Relaxed structures: AuSbAsCl

In AuSbAsCl, every Sb atom was replaced by P or Bi. Each began in the structure of AuSbAsCl, and the atoms and the lattice relaxed within its symmetry.

AuSbAsCl (R3m), unstable to distortion according to a learned potential, relaxed in PBEsol (VASP):
{"group": "R3m", "cell": {"a": 3.805, "c": 22.578}, "sites": [["As", "3a", 0, 0, 0.8326], ["Au", "3a", 0, 0, 0.5586], ["Cl", "3a", 0, 0, 0.3904], ["Sb", "3a", 0, 0, 0.9685]]}
